Relaxed structures: Mo2S3Se

In Mo2S3Se, every Mo atom was replaced by Zr or W. Each began in the structure of Mo2S3Se, and the atoms and the lattice relaxed within its symmetry.

Mo2S3Se (P3m1), relaxed in vdW-DF-cx (VASP):
{"group": "P3m1", "cell": {"a": 3.182, "c": 12.424}, "sites": [["Mo", "1a", 0, 0, 0.7525], ["Mo", "1b", "1/3", "2/3", 0.2426], ["S", "1a", 0, 0, 0.1184], ["S", "1b", "1/3", "2/3", 0.6272], ["S", "1b", "1/3", "2/3", 0.8779], ["Se", "1a", 0, 0, 0.3814]]}

Mo2S3Se (P3m1), relaxed in r2SCAN+rVV10 (VASP):
{"group": "P3m1", "cell": {"a": 3.207, "c": 12.578}, "sites": [["Mo", "1a", 0, 0, 0.7528], ["Mo", "1b", "1/3", "2/3", 0.2425], ["S", "1a", 0, 0, 0.1207], ["S", "1b", "1/3", "2/3", 0.63], ["S", "1b", "1/3", "2/3", 0.8758], ["Se", "1a", 0, 0, 0.3782]]}

Mo2S3Se (P3m1), relaxed in optB88-vdW (CP2K):
{"group": "P3m1", "cell": {"a": 3.24, "c": 12.672}, "sites": [["Mo", "1a", 0, 0, 0.7535], ["Mo", "1b", "1/3", "2/3", 0.2416], ["S", "1a", 0, 0, 0.1193], ["S", "1b", "1/3", "2/3", 0.63], ["S", "1b", "1/3", "2/3", 0.8771], ["Se", "1a", 0, 0, 0.3785]]}

Zr2S3Se (P3m1), relaxed in PBE+D3(BJ) (GPAW) (doubtful):
{"group": "P3m1", "cell": {"a": 3.567, "c": 12.041}, "sites": [["S", "1a", 0, 0, 0.1153], ["S", "1b", "1/3", "2/3", 0.6237], ["S", "1b", "1/3", "2/3", 0.8822], ["Se", "1a", 0, 0, 0.3858], ["Zr", "1a", 0, 0, 0.7528], ["Zr", "1b", "1/3", "2/3", 0.2403]]}

Zr2S3Se (P3m1), relaxed in vdW-DF-cx (VASP):
{"group": "P3m1", "cell": {"a": 3.569, "c": 12.259}, "sites": [["S", "1a", 0, 0, 0.1174], ["S", "1b", "1/3", "2/3", 0.6251], ["S", "1b", "1/3", "2/3", 0.8801], ["Se", "1a", 0, 0, 0.3842], ["Zr", "1a", 0, 0, 0.7524], ["Zr", "1b", "1/3", "2/3", 0.2408]]}

Zr2S3Se (P3m1), relaxed in r2SCAN+rVV10 (VASP):
{"group": "P3m1", "cell": {"a": 3.599, "c": 12.554}, "sites": [["S", "1a", 0, 0, 0.1208], ["S", "1b", "1/3", "2/3", 0.6289], ["S", "1b", "1/3", "2/3", 0.8768], ["Se", "1a", 0, 0, 0.3797], ["Zr", "1a", 0, 0, 0.7527], ["Zr", "1b", "1/3", "2/3", 0.241]]}

Zr2S3Se (P3m1), relaxed in optB88-vdW (CP2K):
{"group": "P3m1", "cell": {"a": 3.614, "c": 12.47}, "sites": [["S", "1a", 0, 0, 0.1177], ["S", "1b", "1/3", "2/3", 0.6278], ["S", "1b", "1/3", "2/3", 0.8798], ["Se", "1a", 0, 0, 0.3814], ["Zr", "1a", 0, 0, 0.7537], ["Zr", "1b", "1/3", "2/3", 0.2396]]}

W2S3Se (P3m1), relaxed in optB88-vdW (CP2K):
{"group": "P3m1", "cell": {"a": 3.229, "c": 12.729}, "sites": [["S", "1a", 0, 0, 0.1198], ["S", "1b", "1/3", "2/3", 0.6305], ["S", "1b", "1/3", "2/3", 0.8764], ["Se", "1a", 0, 0, 0.3782], ["W", "1a", 0, 0, 0.7534], ["W", "1b", "1/3", "2/3", 0.2417]]}

Zr2S3Se (P3m1), held on the lattice of Mo2S3Se, relaxed in PBE+D3(BJ) (GPAW):
{"group": "P3m1", "cell": {"a": 3.179, "c": 12.228}, "sites": [["S", "1a", 0, 0, 0.1023], ["S", "1b", "1/3", "2/3", 0.6181], ["S", "1b", "1/3", "2/3", 0.8916], ["Se", "1a", 0, 0, 0.3972], ["Zr", "1a", 0, 0, 0.7549], ["Zr", "1b", "1/3", "2/3", 0.2359]]}

Zr2S3Se (P3m1), held on the lattice of Mo2S3Se, relaxed in r2SCAN+rVV10 (VASP):
{"group": "P3m1", "cell": {"a": 3.207, "c": 12.581}, "sites": [["S", "1a", 0, 0, 0.1096], ["S", "1b", "1/3", "2/3", 0.6216], ["S", "1b", "1/3", "2/3", 0.886], ["Se", "1a", 0, 0, 0.3901], ["Zr", "1a", 0, 0, 0.7538], ["Zr", "1b", "1/3", "2/3", 0.2389]]}

Zr2S3Se (P3m1), held on the lattice of Mo2S3Se, relaxed in optB88-vdW (CP2K):
{"group": "P3m1", "cell": {"a": 3.24, "c": 12.676}, "sites": [["S", "1a", 0, 0, 0.1077], ["S", "1b", "1/3", "2/3", 0.6226], ["S", "1b", "1/3", "2/3", 0.887], ["Se", "1a", 0, 0, 0.3911], ["Zr", "1a", 0, 0, 0.7548], ["Zr", "1b", "1/3", "2/3", 0.2367]]}
